Relaxed structures from a DFT study of H on F's site in AlF3 (R-3c)

They can include metastable forms and reference structures, such as a clean host or a free molecule. Learned potentials proposed many of the starting structures, and made any amorphous part.

A periodic cell (Al16F47H), relaxed in r2SCAN:
64
Lattice="-4.884 -8.4593 0 -9.768 0 0 -4.884 -2.8198 -8.323" pbc="T T T"
Al -12.213 -7.037 -8.314
F -14.215 -9.863 -7.295
F -9.367 -9.854 -7.303
F -16.085 -8.124 -7.283
F -11.208 -8.104 -7.27
F -13.648 -7.383 -7.288
F -8.757 -7.387 -7.281
F -11.815 -5.617 -7.262
F -6.901 -5.641 -7.283
F -8.761 -3.892 -7.282
F -6.322 -3.158 -7.287
F -11.196 -3.133 -7.274
F -13.643 -3.843 -7.241
Al -14.647 -8.461 -6.25
Al -9.773 -8.458 -6.245
Al -12.201 -4.184 -6.211
Al -7.327 -4.232 -6.244
F -15.651 -9.546 -5.219
F -10.78 -9.533 -5.204
F -8.335 -8.851 -5.235
F -13.218 -8.8 -5.205
F -10.179 -7.052 -5.196
F -15.061 -7.048 -5.211
F -8.333 -5.304 -5.201
F -13.217 -5.25 -5.169
F -10.765 -4.554 -5.188
F -5.895 -4.569 -5.201
H -12.569 -2.822 -5.205
F -7.749 -2.822 -5.203
Al -9.763 -5.64 -4.157
Al -4.888 -5.644 -4.16
Al -12.202 -1.46 -4.196
Al -7.328 -1.412 -4.162
F -3.876 -1.801 -3.166
F -11.788 -8.462 -3.122
F -6.931 -8.489 -3.14
F -13.641 -6.716 -3.124
F -8.764 -6.72 -3.12
F -11.201 -5.979 -3.123
F -6.325 -6.002 -3.137
F -9.331 -4.239 -3.11
F -4.484 -4.247 -3.1
F -11.197 -2.51 -3.13
F -6.322 -2.483 -3.118
F -8.763 -1.752 -3.124
Al -12.21 -7.051 -2.082
Al -7.329 -7.067 -2.091
Al -9.765 -2.827 -2.08
Al -4.887 -2.823 -2.078
F -5.893 -7.407 -1.062
F -5.298 -1.403 -1.05
F -13.218 -8.124 -1.039
F -8.334 -8.129 -1.043
F -10.775 -7.387 -1.044
F -12.634 -5.641 -1.041
F -7.727 -5.641 -1.042
F -10.776 -3.897 -1.04
F -5.892 -3.873 -1.017
F -8.333 -3.155 -1.039
F -3.448 -3.157 -1.043
F -10.184 -1.42 -1.032
Al -9.765 -8.456 -0.001
Al -4.888 -8.459 -0.003
Al -12.209 -4.231 0

A periodic cell (Al16F47H, charge +2), relaxed in r2SCAN:
64
Lattice="-4.884 -8.4593 0 -9.768 0 0 -4.884 -2.8198 -8.323" pbc="T T T"
Al -7.287 -6.905 -8.279
F -16.056 -8.096 -7.413
F -11.162 -8.136 -7.396
F -11.667 -5.712 -7.385
F -8.741 -3.851 -7.362
F -9.281 -9.852 -7.338
F -14.206 -9.829 -7.328
F -8.69 -7.395 -7.303
F -13.605 -7.346 -7.291
F -6.817 -5.567 -7.263
F -13.563 -3.832 -7.328
F -6.275 -3.125 -7.296
F -11.202 -3.11 -7.243
Al -12.133 -4.38 -6.442
Al -9.77 -8.462 -6.306
Al -14.642 -8.437 -6.307
Al -7.323 -4.158 -6.269
F -15.736 -9.513 -5.291
F -10.802 -9.526 -5.303
F -15.105 -7.007 -5.296
F -10.163 -7.037 -5.269
F -8.355 -5.254 -5.285
F -8.35 -8.921 -5.218
F -13.267 -8.778 -5.201
F -13.237 -5.071 -5.231
F -10.847 -4.528 -5.229
F -5.894 -4.48 -5.158
F -7.799 -2.789 -5.247
Al -14.676 -5.644 -4.251
Al -12.202 -9.877 -4.234
Al -9.746 -5.618 -4.22
Al -7.242 -9.646 -4.062
F -13.58 -6.72 -3.289
F -11.181 -2.443 -3.26
F -11.694 -8.508 -3.185
F -8.702 -6.691 -3.217
F -11.172 -5.993 -3.162
F -9.36 -4.211 -3.165
F -6.224 -2.498 -3.232
F -3.785 -1.812 -3.181
F -6.774 -8.331 -3.094
F -6.261 -5.908 -3.12
F -8.703 -1.734 -3.125
F -4.261 -4.322 -2.958
Al -12.168 -7.135 -2.215
Al -7.327 -6.958 -2.084
H -13.396 -4.93 -2.076
Al -9.745 -2.794 -2.128
Al -4.909 -2.717 -2.065
F -12.802 -5.454 -1.323
F -8.378 -8.081 -1.138
F -13.252 -8.049 -1.147
F -7.841 -5.599 -1.098
F -5.907 -3.872 -1.136
F -10.853 -3.823 -1.13
F -10.194 -1.369 -1.1
F -5.369 -1.321 -1.082
F -10.856 -7.314 -1.023
F -5.922 -7.305 -1.02
F -8.355 -3.136 -1.042
F -3.492 -3.057 -0.984
Al -4.888 -8.417 -0.054
Al -7.328 -4.262 -0.079
Al -9.762 -8.391 -0.031

A periodic cell (Al16F47H, charge +1, atomic moments summing to 0.5 μB), relaxed in r2SCAN:
64
Lattice="-4.884 -8.4593 0 -9.768 0 0 -4.884 -2.8198 -8.323" pbc="T T T"
Al -17.088 -7.05 -8.321
F -14.231 -9.867 -7.285
F -11.185 -8.179 -7.321
F -16.059 -8.106 -7.283
F -13.604 -7.372 -7.257
F -8.737 -7.413 -7.261
F -11.644 -5.742 -7.349
F -6.911 -5.64 -7.282
F -13.583 -3.889 -7.261
F -8.758 -3.879 -7.286
F -6.289 -3.176 -7.279
F -9.306 -9.904 -7.232
F -11.212 -3.17 -7.235
Al -12.132 -4.423 -6.384
Al -14.64 -8.456 -6.249
Al -9.77 -8.464 -6.245
Al -7.326 -4.229 -6.245
F -15.713 -9.563 -5.214
F -10.774 -9.516 -5.198
F -8.316 -8.855 -5.168
F -13.244 -8.819 -5.187
F -15.067 -7.061 -5.18
F -10.184 -7.037 -5.22
F -8.369 -5.28 -5.219
F -13.204 -5.246 -5.235
F -5.891 -4.586 -5.208
F -10.841 -4.53 -5.174
H -13.201 -2.799 -5.234
F -7.727 -2.82 -5.199
Al -9.76 -5.641 -4.15
Al -4.888 -5.634 -4.155
Al -7.321 -1.411 -4.155
Al -7.243 -9.674 -4.013
F -8.717 -6.726 -3.15
F -4.422 -4.197 -3.167
F -11.202 -2.467 -3.168
F -11.793 -8.459 -3.118
F -13.626 -6.685 -3.134
F -11.174 -5.99 -3.11
F -6.309 -5.919 -3.086
F -9.346 -4.232 -3.114
F -6.282 -2.467 -3.126
F -8.749 -1.761 -3.108
F -3.809 -1.753 -3.141
F -6.759 -8.357 -3.047
Al -12.207 -7.049 -2.078
Al -9.749 -2.823 -2.07
Al -4.878 -2.834 -2.076
Al -7.317 -6.987 -2.04
F -8.322 -8.121 -1.057
F -5.892 -3.953 -1.094
F -13.236 -8.115 -1.048
F -10.786 -7.408 -1.024
F -5.9 -7.323 -0.976
F -12.621 -5.639 -1.038
F -7.843 -5.637 -1.039
F -10.782 -3.867 -1.049
F -8.323 -3.155 -1.014
F -3.459 -3.164 -1.036
F -10.183 -1.396 -1.046
F -5.297 -1.423 -1.032
Al -9.753 -8.455 -0.006
Al -4.883 -8.445 -0.002
Al -7.314 -4.29 -0.038

A periodic cell (Al38F113H), relaxed in r2SCAN:
152
Lattice="0 0 -12.4844 7.326 9.8692 4.1615 12.21 -1.4099 -4.1615" pbc="T T T"
F 12.618 0.013 -15.622
Al 12.204 1.407 -14.57
F 13.64 1.027 -13.551
F 6.314 0.341 -13.528
F 11.191 0.343 -13.525
F 8.753 1.071 -13.525
F 11.798 2.814 -13.521
Al 4.885 0.006 -12.484
Al 9.762 0.002 -12.483
Al 12.207 4.23 -12.482
F 5.317 1.417 -11.454
F 15.66 3.872 -11.453
F 10.771 -1.066 -11.441
F 3.455 -0.318 -11.435
F 8.331 -0.341 -11.444
F 10.181 1.414 -11.442
F 3.452 3.16 -11.444
F 8.335 3.168 -11.439
F 13.216 3.157 -11.446
F 5.894 3.893 -11.445
F 10.776 3.891 -11.442
F 12.624 5.639 -11.438
F 15.659 7.389 -11.443
F 18.097 8.116 -11.446
Al 4.886 2.818 -10.408
Al 9.765 2.828 -10.398
Al 14.649 2.8 -10.417
Al 17.089 7.049 -10.402
Al 12.208 7.053 -10.399
H 2.088 0.002 -9.361
F 6.905 -0.001 -9.365
F 11.797 0.003 -9.375
F 3.881 1.735 -9.375
F 13.638 1.745 -9.365
F 8.755 1.757 -9.36
F 6.315 2.48 -9.364
F 11.197 2.481 -9.361
F 4.465 4.225 -9.365
F 9.352 4.242 -9.355
F 14.236 4.219 -9.371
F 6.314 5.98 -9.362
F 16.08 5.976 -9.365
F 8.755 6.715 -9.359
F 13.639 6.704 -9.364
F 11.788 8.465 -9.359
F 16.669 8.459 -9.362
F 11.196 5.996 -9.348
Al 2.444 1.361 -8.357
Al 7.322 1.41 -8.325
Al 12.208 1.411 -8.323
Al 4.882 5.636 -8.325
Al 14.65 5.632 -8.327
Al 9.766 5.66 -8.307
F 3.455 0.318 -7.293
F 8.333 0.342 -7.283
F 13.217 0.341 -7.282
F 1.008 1.025 -7.318
F 5.892 1.068 -7.284
F 10.775 1.066 -7.287
F 2.841 2.791 -7.301
F 7.743 2.82 -7.283
F 12.625 2.821 -7.282
F 5.894 4.571 -7.282
F 10.776 4.587 -7.272
F 15.658 4.565 -7.283
F 8.332 5.303 -7.279
F 13.22 5.294 -7.286
F 5.297 7.046 -7.281
F 15.067 7.045 -7.285
F 10.167 7.079 -7.261
F 13.218 8.801 -7.282
F 8.334 8.845 -7.247
Al 4.885 -0.006 -6.243
Al 9.763 0.001 -6.244
Al 7.324 4.229 -6.243
Al 12.209 4.232 -6.239
Al 9.77 8.51 -6.207
Al 14.65 8.457 -6.244
F 6.314 -0.34 -5.199
F 11.194 -0.344 -5.209
F 4.461 1.404 -5.206
F 9.345 1.412 -5.204
F 14.229 1.41 -5.202
F 6.313 3.162 -5.202
F 11.196 3.163 -5.202
F 3.87 3.873 -5.216
F 8.754 3.889 -5.203
F 13.639 3.889 -5.2
F 6.915 5.646 -5.205
F 11.791 5.645 -5.2
F 16.671 5.637 -5.201
F 8.757 7.434 -5.173
F 13.642 7.388 -5.201
F 18.521 7.394 -5.193
F 6.309 8.117 -5.201
F 11.208 8.134 -5.19
F 16.08 8.116 -5.203
Al 12.203 -1.402 -4.159
Al 4.88 2.815 -4.165
Al 9.764 2.821 -4.162
Al 14.649 2.819 -4.159
Al 17.089 7.048 -4.16
Al 7.32 7.053 -4.155
Al 12.213 7.052 -4.157
F 2.858 0 -3.12
F 7.746 0.001 -3.121
F 5.892 1.75 -3.123
F 10.771 1.758 -3.118
F 3.449 2.476 -3.125
F 8.332 2.481 -3.124
F 13.219 2.484 -3.116
F 5.297 4.226 -3.125
F 10.186 4.231 -3.122
F 15.07 4.229 -3.119
F 8.336 5.977 -3.126
F 13.22 5.977 -3.119
F 5.886 6.7 -3.125
F 10.78 6.71 -3.12
F 15.66 6.707 -3.12
F 7.734 8.446 -3.103
F 12.644 8.452 -3.111
F 17.508 8.459 -3.121
Al 2.438 1.41 -2.08
Al 7.324 1.411 -2.082
Al 4.879 5.637 -2.081
Al 9.767 5.641 -2.082
Al 14.65 5.639 -2.079
Al 7.32 9.862 -2.082
F 1.428 0.338 -1.039
F 3.872 1.071 -1.042
F 6.905 2.821 -1.041
F 3.87 4.569 -1.04
F 8.756 4.573 -1.041
F 13.639 4.572 -1.036
F 6.313 5.298 -1.043
F 11.198 5.296 -1.041
F 16.081 5.295 -1.04
F 9.347 7.05 -1.039
F 14.23 7.048 -1.038
F 11.199 8.799 -1.037
F 16.079 8.801 -1.041
F 8.755 9.532 -1.04
Al 7.325 4.232 -0.001
Al 9.766 8.46 0
Al 14.651 8.459 0.002
F 7.746 5.642 1.041
F 5.892 7.393 1.046
F 10.777 7.393 1.044
F 8.335 8.12 1.042
F 13.219 8.118 1.042
Al 7.325 7.05 2.083
F 6.912 8.457 3.134

A periodic cell (Al38F113H, charge +2), relaxed in r2SCAN:
152
Lattice="0 0 -12.4844 7.326 9.8692 4.1615 12.21 -1.4099 -4.1615" pbc="T T T"
F 12.661 -0.012 -15.594
Al 12.196 1.397 -14.576
F 11.196 0.327 -13.54
F 6.296 0.353 -13.534
F 13.639 0.938 -13.497
F 8.752 1.062 -13.522
F 11.812 2.8 -13.513
F 16.076 5.299 -13.503
Al 4.889 0.007 -12.486
Al 9.766 -0.013 -12.499
Al 12.216 4.232 -12.478
F 10.851 -1.118 -11.489
F 8.362 3.133 -11.506
F 10.79 3.864 -11.455
F 12.634 5.653 -11.462
F 3.438 -0.351 -11.374
F 8.367 -0.349 -11.43
F 5.284 1.399 -11.417
F 10.232 1.37 -11.449
F 3.452 3.171 -11.432
F 13.254 3.18 -11.439
F 5.905 3.881 -11.429
F 15.676 3.954 -11.39
F 15.678 7.391 -11.449
F 18.147 8.093 -11.414
Al 4.878 2.827 -10.403
Al 9.771 2.775 -10.436
Al 17.091 7.042 -10.398
Al 12.215 7.053 -10.411
Al 12.18 -1.332 -10.342
Al 14.655 2.931 -10.324
F 6.877 -0.003 -9.374
F 11.789 0.08 -9.389
F 3.802 1.709 -9.373
F 8.745 1.716 -9.407
F 13.648 1.786 -9.359
F 11.191 2.5 -9.352
F 9.298 4.176 -9.419
F 11.185 5.939 -9.441
F 6.305 5.971 -9.37
F 8.768 6.679 -9.366
F 11.741 8.459 -9.358
F 16.676 8.451 -9.364
F 6.282 2.462 -9.349
F 4.433 4.209 -9.329
F 14.178 4.29 -9.318
F 16.081 5.989 -9.35
F 13.624 6.74 -9.339
Al 9.775 5.529 -8.402
Al 7.33 1.391 -8.341
Al 12.219 1.463 -8.295
Al 4.884 5.646 -8.311
Al 14.647 5.682 -8.291
Al 2.521 1.623 -8.166
F 1.074 0.946 -7.353
F 3.431 0.35 -7.344
F 8.339 0.315 -7.312
F 13.237 0.359 -7.286
F 5.89 1.065 -7.286
F 10.792 1.072 -7.274
F 7.764 2.79 -7.305
F 12.683 2.842 -7.267
F 10.802 4.509 -7.337
F 5.902 4.554 -7.302
F 15.679 4.598 -7.277
F 8.367 5.265 -7.305
F 10.281 6.914 -7.348
F 5.344 7.046 -7.256
F 15.087 7.07 -7.264
F 13.219 8.802 -7.296
F 2.955 2.936 -7.184
F 13.222 5.34 -7.239
F 8.401 8.84 -7.223
Al 9.847 8.254 -6.403
Al 9.762 -0.016 -6.258
Al 7.337 4.186 -6.282
Al 4.891 0.019 -6.239
Al 12.214 4.237 -6.237
Al 14.653 8.471 -6.238
F 6.928 5.643 -5.282
F 11.185 -0.351 -5.193
F 6.284 -0.349 -5.191
F 4.429 1.439 -5.224
F 9.318 1.385 -5.23
F 14.2 1.446 -5.173
F 11.195 3.14 -5.235
F 6.304 3.169 -5.216
F 8.757 3.871 -5.212
F 13.616 3.921 -5.153
F 11.737 5.66 -5.211
F 16.694 5.654 -5.203
F 13.602 7.412 -5.215
F 18.532 7.418 -5.2
F 8.758 7.561 -5.165
F 16.071 8.12 -5.181
F 11.12 8.155 -5.178
F 3.87 3.96 -5.133
F 6.33 8.146 -5.129
Al 12.21 -1.397 -4.164
Al 9.768 2.761 -4.206
Al 7.3 6.979 -4.216
Al 12.213 7.047 -4.16
Al 4.887 2.841 -4.147
Al 14.648 2.848 -4.137
Al 17.084 7.051 -4.146
F 10.787 1.71 -3.152
F 10.26 4.149 -3.156
F 8.391 5.921 -3.229
F 7.747 -0.001 -3.127
F 2.923 0.063 -3.058
F 5.897 1.751 -3.139
F 3.467 2.512 -3.086
F 8.353 2.472 -3.128
F 13.24 2.47 -3.07
F 5.333 4.242 -3.104
F 15.078 4.244 -3.101
F 13.219 5.993 -3.125
F 5.95 6.698 -3.103
F 10.767 6.687 -3.117
F 15.669 6.711 -3.104
F 12.576 8.466 -3.121
F 17.538 8.458 -3.126
F 7.909 8.311 -2.895
Al 9.812 5.507 -2.169
Al 7.326 1.409 -2.091
Al 4.879 5.636 -2.065
Al 14.652 5.651 -2.067
Al 2.44 1.476 -2.037
H 8.567 7.713 -2.018
F 9.16 7.197 -1.264
F 6.907 2.832 -1.064
F 8.742 4.623 -1.076
F 13.616 4.58 -1.053
F 11.124 8.836 -1.072
F 16.07 8.79 -1.057
F 1.432 0.356 -1.035
F 3.848 1.094 -0.977
F 3.86 4.584 -1.03
F 6.311 5.312 -1.019
F 11.148 5.325 -1.02
F 14.217 7.053 -1.033
F 8.742 9.61 -0.971
Al 7.318 4.22 -0.001
Al 14.655 8.458 0.003
Al 9.799 8.587 0.096
F 7.77 5.632 1.031
F 5.922 7.402 1.034
F 10.775 7.392 0.968
F 8.368 8.106 1.032
F 13.215 8.13 1.049
Al 7.328 7.026 2.086
F 6.963 8.442 3.146

A periodic cell (Al38F113H, charge +1, atomic moments summing to 0.5 μB), relaxed in r2SCAN:
152
Lattice="0 0 -12.4844 7.326 9.8692 4.1615 12.21 -1.4099 -4.1615" pbc="T T T"
F 12.648 -0.021 -15.586
Al 12.196 1.405 -14.574
F 6.302 0.341 -13.529
F 11.205 0.327 -13.533
F 13.657 0.988 -13.511
F 8.753 1.061 -13.531
F 11.827 2.794 -13.505
Al 4.885 -0.002 -12.489
Al 9.759 -0.01 -12.494
Al 12.22 4.232 -12.481
F 10.802 -1.066 -11.459
F 10.205 1.389 -11.46
F 8.34 3.133 -11.478
F 10.79 3.867 -11.45
F 12.65 5.644 -11.453
F 15.67 7.392 -11.45
F 3.428 -0.349 -11.389
F 8.339 -0.341 -11.44
F 5.274 1.398 -11.429
F 3.446 3.162 -11.435
F 13.252 3.172 -11.436
F 5.894 3.879 -11.438
F 15.67 3.953 -11.403
F 18.132 8.107 -11.432
Al 4.877 2.825 -10.409
Al 9.766 2.783 -10.434
Al 12.215 7.045 -10.408
Al 17.089 7.043 -10.405
Al 14.657 2.92 -10.334
H 1.443 0.012 -9.385
F 6.886 0.003 -9.36
F 11.824 0.016 -9.393
F 3.811 1.71 -9.373
F 8.744 1.728 -9.387
F 13.653 1.78 -9.361
F 6.282 2.464 -9.355
F 11.191 2.47 -9.37
F 9.307 4.178 -9.404
F 11.201 5.92 -9.421
F 6.312 5.967 -9.367
F 16.076 5.989 -9.353
F 8.769 6.677 -9.368
F 16.675 8.454 -9.366
F 4.44 4.207 -9.331
F 14.184 4.284 -9.326
F 13.631 6.735 -9.339
F 11.76 8.44 -9.336
Al 9.775 5.543 -8.393
Al 7.325 1.407 -8.326
Al 12.214 1.42 -8.322
Al 4.883 5.649 -8.319
Al 14.648 5.675 -8.293
Al 2.515 1.612 -8.173
F 10.293 6.934 -7.36
F 8.33 0.341 -7.285
F 13.222 0.342 -7.29
F 3.429 0.353 -7.334
F 1.06 1.049 -7.325
F 5.881 1.074 -7.287
F 10.783 1.062 -7.292
F 7.741 2.821 -7.295
F 12.646 2.82 -7.278
F 10.785 4.509 -7.322
F 5.896 4.58 -7.281
F 15.66 4.588 -7.272
F 8.363 5.287 -7.297
F 13.213 5.324 -7.256
F 5.322 7.056 -7.283
F 15.074 7.068 -7.262
F 13.209 8.806 -7.277
F 2.968 2.937 -7.203
F 8.387 8.816 -7.243
Al 9.841 8.26 -6.389
Al 7.331 4.229 -6.251
Al 4.887 0.01 -6.237
Al 9.763 0.002 -6.248
Al 12.207 4.229 -6.242
Al 14.648 8.474 -6.23
F 6.305 -0.339 -5.201
F 11.196 -0.342 -5.2
F 4.443 1.443 -5.233
F 9.351 1.413 -5.21
F 14.228 1.41 -5.198
F 6.305 3.182 -5.206
F 11.196 3.169 -5.199
F 8.756 3.889 -5.209
F 13.624 3.897 -5.183
F 16.674 5.643 -5.194
F 6.939 5.663 -5.224
F 11.754 5.664 -5.222
F 13.604 7.411 -5.209
F 18.517 7.393 -5.204
F 8.773 7.469 -5.216
F 6.32 8.123 -5.199
F 16.07 8.123 -5.185
F 11.134 8.164 -5.187
F 3.87 3.957 -5.14
Al 12.203 -1.405 -4.174
Al 4.885 2.836 -4.152
Al 9.762 2.82 -4.166
Al 14.649 2.824 -4.162
Al 7.313 7.05 -4.153
Al 12.202 7.048 -4.152
Al 17.089 7.05 -4.152
F 2.856 0.001 -3.12
F 7.744 -0.001 -3.124
F 5.892 1.745 -3.137
F 10.779 1.748 -3.125
F 3.46 2.474 -3.114
F 8.335 2.476 -3.126
F 13.233 2.457 -3.101
F 5.315 4.234 -3.102
F 10.185 4.229 -3.124
F 15.065 4.23 -3.118
F 8.353 6 -3.142
F 13.217 5.987 -3.126
F 5.897 6.711 -3.115
F 10.775 6.711 -3.122
F 15.66 6.709 -3.115
F 7.764 8.476 -3.141
F 12.6 8.476 -3.133
F 17.517 8.46 -3.119
Al 2.438 1.413 -2.083
Al 7.321 1.409 -2.089
Al 4.88 5.642 -2.07
Al 9.769 5.634 -2.078
Al 14.65 5.642 -2.079
Al 7.32 9.859 -2.071
F 6.893 2.817 -1.051
F 8.746 4.573 -1.054
F 11.181 8.827 -1.057
F 1.429 0.339 -1.035
F 3.852 1.053 -1.02
F 3.866 4.573 -1.037
F 13.644 4.567 -1.044
F 6.311 5.303 -1.03
F 11.2 5.283 -1.044
F 16.084 5.292 -1.043
F 9.354 7.049 -1.043
F 14.227 7.051 -1.039
F 16.079 8.805 -1.043
F 8.754 9.527 -1.046
Al 7.322 4.221 -0.008
Al 9.767 8.457 0.003
Al 14.651 8.46 0
F 7.749 5.623 1.041
F 5.901 7.398 1.049
F 10.792 7.398 1.032
F 8.342 8.108 1.045
F 13.223 8.126 1.051
Al 7.33 7.032 2.077
F 6.94 8.436 3.149

A periodic cell (Al16F47H), relaxed in r2SCAN:
64
Lattice="-4.884 -8.4593 0 -9.768 0 0 -4.884 -2.8198 -8.323" pbc="T T T"
Al -14.649 -11.263 -8.296
Al -9.772 -11.262 -8.297
Al -12.207 -7.025 -8.282
Al -7.324 -7.039 -8.294
F -9.731 -9.628 -7.572
F -12.156 -5.394 -7.512
F -14.208 -9.857 -7.259
F -16.082 -8.12 -7.256
F -13.675 -7.391 -7.305
F -6.894 -5.634 -7.251
F -8.766 -3.892 -7.253
F -6.358 -3.167 -7.312
F -8.729 -7.361 -7.211
F -11.17 -3.1 -7.208
F -11.213 -7.681 -6.946
F -13.653 -3.422 -6.941
Al -9.772 -8.45 -6.219
Al -14.645 -8.449 -6.218
Al -12.207 -4.163 -6.185
Al -7.329 -4.218 -6.214
F -8.331 -9.234 -5.497
F -10.77 -4.934 -5.439
F -10.806 -9.542 -5.219
F -13.216 -8.776 -5.171
F -15.064 -7.028 -5.186
F -13.25 -5.25 -5.191
F -5.897 -4.545 -5.168
F -7.76 -2.804 -5.173
F -15.625 -9.51 -5.133
F -8.297 -5.276 -5.122
F -9.824 -7.253 -4.883
H -12.256 -2.985 -4.932
Al -12.212 -1.449 -4.169
Al -9.762 -5.63 -4.129
Al -4.887 -5.628 -4.13
Al -7.326 -1.399 -4.131
F -7.276 -8.273 -3.393
F -9.672 -4.013 -3.371
F -3.906 -1.804 -3.171
F -11.774 -8.452 -3.091
F -13.64 -6.715 -3.1
F -11.232 -5.982 -3.142
F -6.29 -5.973 -3.059
F -4.472 -4.244 -3.06
F -6.322 -2.481 -3.088
F -8.728 -1.708 -3.037
F -8.767 -6.296 -2.796
F -11.208 -2.093 -2.827
Al -7.326 -7.055 -2.061
Al -12.209 -7.038 -2.053
Al -9.762 -2.81 -2.049
Al -4.886 -2.81 -2.047
F -5.883 -7.81 -1.325
F -8.319 -3.548 -1.293
F -8.361 -8.133 -1.055
F -10.799 -3.898 -1.05
F -13.187 -8.092 -0.964
F -10.774 -7.361 -1.012
F -12.641 -5.621 -1.017
F -3.448 -3.132 -1.008
F -5.311 -1.383 -1.025
F -5.86 -3.844 -0.943
F -7.376 -5.835 -0.729
F -9.836 -1.613 -0.714

A periodic cell (Al16F47H, charge +2), relaxed in r2SCAN:
64
Lattice="-4.884 -8.4593 0 -9.768 0 0 -4.884 -2.8198 -8.323" pbc="T T T"
F -14.31 -9.864 -7.31
F -11.236 -8.237 -7.344
F -16.1 -8.07 -7.336
F -13.622 -7.361 -7.293
F -8.816 -7.41 -7.332
F -11.61 -5.776 -7.299
F -7 -5.631 -7.312
F -13.68 -3.928 -7.33
F -8.847 -3.875 -7.284
F -11.304 -3.182 -7.295
F -6.355 -3.177 -7.339
F -9.327 -9.934 -7.198
Al -12.244 -4.425 -6.49
Al -9.823 -8.453 -6.284
Al -14.688 -8.434 -6.299
Al -7.383 -4.214 -6.282
F -15.824 -9.542 -5.275
F -10.249 -6.969 -5.274
F -13.243 -5.194 -5.273
F -10.81 -9.471 -5.192
F -13.323 -8.832 -5.212
F -8.383 -8.72 -5.194
F -15.106 -7.05 -5.22
F -8.453 -5.245 -5.214
F -5.956 -4.589 -5.246
F -7.766 -2.807 -5.236
F -10.993 -4.253 -5.092
H -11.137 -3.45 -4.263
Al -12.256 -9.862 -4.192
Al -4.939 -5.622 -4.191
Al -7.354 -9.567 -4.09
Al -9.707 -5.75 -4.091
F -11.338 -2.654 -3.483
F -8.709 -6.836 -3.153
F -13.655 -6.656 -3.177
F -11.188 -5.989 -3.158
F -4.479 -4.182 -3.216
F -8.839 -1.812 -3.16
F -3.853 -1.747 -3.233
F -11.881 -8.461 -3.137
F -6.356 -5.953 -3.124
F -9.394 -4.257 -3.102
F -6.353 -2.461 -3.14
F -6.736 -8.435 -2.991
Al -12.259 -7.044 -2.104
Al -4.925 -2.828 -2.121
Al -7.304 -7.006 -2.018
Al -9.662 -2.841 -1.989
F -13.274 -8.101 -1.055
F -10.813 -7.403 -1.08
F -12.641 -5.616 -1.093
F -7.876 -5.614 -1.091
F -5.899 -3.959 -1.103
F -10.816 -3.82 -1.098
F -3.475 -3.138 -1.116
F -10.23 -1.387 -1.126
F -5.324 -1.413 -1.08
F -8.326 -8.119 -1.041
F -5.898 -7.275 -0.973
F -8.27 -3.112 -0.973
Al -9.798 -8.449 -0.043
Al -4.928 -8.429 -0.021
Al -7.297 -4.318 -0.038
Al -2.5 -4.211 -0.041

A periodic cell (Al16F47H, charge +2), relaxed in r2SCAN:
64
Lattice="-4.884 -8.4593 0 -9.768 0 0 -4.884 -2.8198 -8.323" pbc="T T T"
F -14.201 -9.849 -7.353
F -8.742 -7.297 -7.372
F -11.631 -5.759 -7.392
F -6.876 -5.612 -7.356
F -9.29 -9.846 -7.276
F -11.206 -8.205 -7.256
F -16.061 -8.09 -7.291
F -13.612 -7.334 -7.282
F -8.72 -3.857 -7.319
F -11.171 -3.198 -7.281
F -6.251 -3.133 -7.269
F -13.547 -3.811 -7.237
Al -9.673 -8.373 -6.365
Al -12.111 -4.439 -6.428
Al -14.602 -8.455 -6.306
Al -7.292 -4.226 -6.286
F -15.607 -9.617 -5.267
F -13.145 -8.836 -5.266
F -8.187 -8.8 -5.305
F -8.353 -5.262 -5.262
F -13.19 -5.219 -5.262
F -15.027 -7.104 -5.187
F -10.13 -7.065 -5.244
F -5.877 -4.609 -5.243
F -10.831 -4.542 -5.212
F -7.658 -2.8 -5.204
F -10.492 -9.584 -5.015
H -9.726 -9.879 -4.29
Al -14.635 -5.646 -4.193
Al -9.735 -5.624 -4.178
Al -16.908 -9.625 -4.116
Al -7.413 -1.432 -4.11
F -3.936 -1.733 -3.509
F -11.79 -8.481 -3.154
F -13.596 -6.677 -3.167
F -8.691 -6.709 -3.185
F -9.349 -4.185 -3.173
F -4.442 -4.181 -3.204
F -11.283 -2.45 -3.181
F -6.752 -8.351 -3.086
F -11.143 -6.006 -3.146
F -6.283 -5.92 -3.108
F -6.323 -2.476 -3.092
F -8.839 -1.717 -3.131
Al -12.19 -7.039 -2.103
Al -7.3 -6.976 -2.064
Al -9.765 -2.826 -2.074
Al -4.928 -2.934 -2.036
F -3.399 -3.134 -1.167
F -13.224 -8.117 -1.084
F -8.318 -8.145 -1.137
F -10.774 -7.435 -1.069
F -12.604 -5.63 -1.063
F -5.873 -4.047 -1.067
F -10.741 -3.907 -1.087
F -8.29 -3.162 -1.07
F -5.245 -1.454 -1.096
F -5.891 -7.329 -1.001
F -7.85 -5.659 -1.038
F -10.174 -1.416 -1.029
Al -9.723 -8.457 -0.051
Al -12.16 -4.208 -0.059
Al -14.63 -8.433 -0.023
Al -7.332 -4.315 -0.046
